Trigonal Rb4Al3InBi4H4 from first principles

Rb4Al3InBi4H4 was modelled from RbGaBiH (P3m1) by replacing Ga by In, then replacing 75% of the In by Al in an ordered pattern.

VASP relaxed the cell in HSE06, with PBE PAW potentials (H, Al, Rb_sv, In_d, Bi_d), a 520 eV cutoff, Gaussian smearing of 0.02 eV, 25% exact exchange screened at 0.2 1/Å, and energies, forces and stresses corrected to twice the k-points along each axis by r2SCAN's change. That geometry also served for G0W0@r2SCAN (VASP).

Computing times, on virtual CPUs of a shared Intel Xeon server
Method | k-points | One run
HSE06 (VASP) | 3×2×2 | 4.2 min on 12 CPUs
r2SCAN (VASP) | 4×3×3 | 5.9 min on 2 CPUs
LAK (VASP) | 4×3×3 | 16 min on 1 CPU
mTASK (VASP) | 4×3×3 | 24 min on 2 CPUs
PBEsol0 (VASP) | 2×2×2 | 2.2 min on 12 CPUs
G0W0@r2SCAN (VASP) | 2×2×2 | 14 min on 16 CPUs
One run is the wall time to compute the 16-atom cell from scratch, at fixed geometry with those k-points, plus any analysis of its bands, orbitals and charges, which differs between methods. Semilocal runs correct the energies, forces and stresses of HSE06 (VASP) for a coarse k-mesh, and a single run's time leaves them out.

The G0W0@r2SCAN gap is rough, as its basis and k-mesh aren't fully converged. Spin-orbit coupling is left out of the properties listed below, though the crystal holds Bi. The HSE06 k-mesh is coarse, which can put its gap about 0.05 eV off.

data_Rb4Al3InBi4H4
_symmetry_space_group_name_H-M 'P3m1'
_symmetry_Int_Tables_number 156
_cell_length_a 9.135
_cell_length_b 9.135
_cell_length_c 6.444
_cell_angle_alpha 90
_cell_angle_beta 90
_cell_angle_gamma 120
loop_
_atom_site_label
_atom_site_fract_x
_atom_site_fract_y
_atom_site_fract_z
H1 0.3316 0.1658 0.1446
H2 0.3333 0.6667 0.1217
Al1 0.3327 0.1663 0.4009
In1 0.3333 0.6667 0.4066
Rb1 0.1654 0.3308 0.9817
Rb2 0.6667 0.3333 0.008
Bi1 0 0 0.5465
Bi2 0.507 0.0141 0.5556

Band gap (eV): HSE06 gives 0.94, G0W0@r2SCAN gives 1.14
Formation energy (eV/atom): HSE06 gives −0.317
Volume per atom (Å³): HSE06 gives 29.10

In HSE06 the gap is direct in this ordered cell. Local-orbital PBEsol+D3(BJ) in the program SIESTA disagrees on the band gap, giving 0.39 eV. PBEsol in the program VASP disagrees on the band gap, giving 0.39 eV.

At 0 K, the machine-learned potential MACE-MPA-0 finds no imaginary vibration in a supercell of 32 atoms.